Relaxed structures: KAg3Se2

Biaxial strain was applied to KAg3Se2 in the (010) plane. Positive strain is tensile. The atoms and the rest of the lattice relaxed, so that the only stress is the imposed one.

KAg3Se2 (C2/m), relaxed in PBEsol (VASP):
{"group": "C2/m", "cell": {"a": 16.28, "b": 4.297, "c": 8.717, "beta": 114.75}, "sites": [["Ag", "4i", 0.0549, 0, 0.3999], ["Ag", "4i", 0.0902, 0.5, 0.6448], ["Ag", "4i", 0.187, 0.5, 0.4379], ["K", "4i", 0.1373, 0, 0.0519], ["Se", "4i", 0.0159, 0.5, 0.2033], ["Se", "4i", 0.2012, 0, 0.7046]]}

KAg3Se2 (C2/m), +0.8% biaxial strain in the (010) plane, relaxed in PBEsol (VASP):
{"group": "C2/m", "cell": {"a": 16.41, "b": 4.273, "c": 8.787, "beta": 114.75}, "sites": [["Ag", "4i", 0.0549, 0, 0.4009], ["Ag", "4i", 0.0898, 0.5, 0.6449], ["Ag", "4i", 0.1866, 0.5, 0.4389], ["K", "4i", 0.1367, 0, 0.053], ["Se", "4i", 0.0159, 0.5, 0.2044], ["Se", "4i", 0.2013, 0, 0.7017]]}

KAg3Se2 (C2/m), +1.6% biaxial strain in the (010) plane, relaxed in PBEsol (VASP):
{"group": "C2/m", "cell": {"a": 16.54, "b": 4.25, "c": 8.857, "beta": 114.75}, "sites": [["Ag", "4i", 0.0548, 0, 0.4019], ["Ag", "4i", 0.0895, 0.5, 0.6451], ["Ag", "4i", 0.1862, 0.5, 0.4401], ["K", "4i", 0.136, 0, 0.0547], ["Se", "4i", 0.0158, 0.5, 0.2057], ["Se", "4i", 0.2014, 0, 0.6987]]}

KAg3Se2 (C2/m), +2.4% biaxial strain in the (010) plane, relaxed in PBEsol (VASP):
{"group": "C2/m", "cell": {"a": 16.67, "b": 4.229, "c": 8.927, "beta": 114.75}, "sites": [["Ag", "4i", 0.0549, 0, 0.4031], ["Ag", "4i", 0.0892, 0.5, 0.6454], ["Ag", "4i", 0.186, 0.5, 0.4416], ["K", "4i", 0.1351, 0, 0.0568], ["Se", "4i", 0.0157, 0.5, 0.2072], ["Se", "4i", 0.2015, 0, 0.6959]]}

KAg3Se2 (C2/m), +2.4% biaxial strain in the (010) plane, other dimensions held, relaxed in PBEsol (VASP):
{"group": "C2/m", "cell": {"a": 16.67, "b": 4.297, "c": 8.927, "beta": 114.75}, "sites": [["Ag", "4i", 0.0551, 0, 0.4024], ["Ag", "4i", 0.0896, 0.5, 0.6426], ["Ag", "4i", 0.1864, 0.5, 0.4406], ["K", "4i", 0.135, 0, 0.0569], ["Se", "4i", 0.0155, 0.5, 0.2101], ["Se", "4i", 0.2008, 0, 0.6949]]}
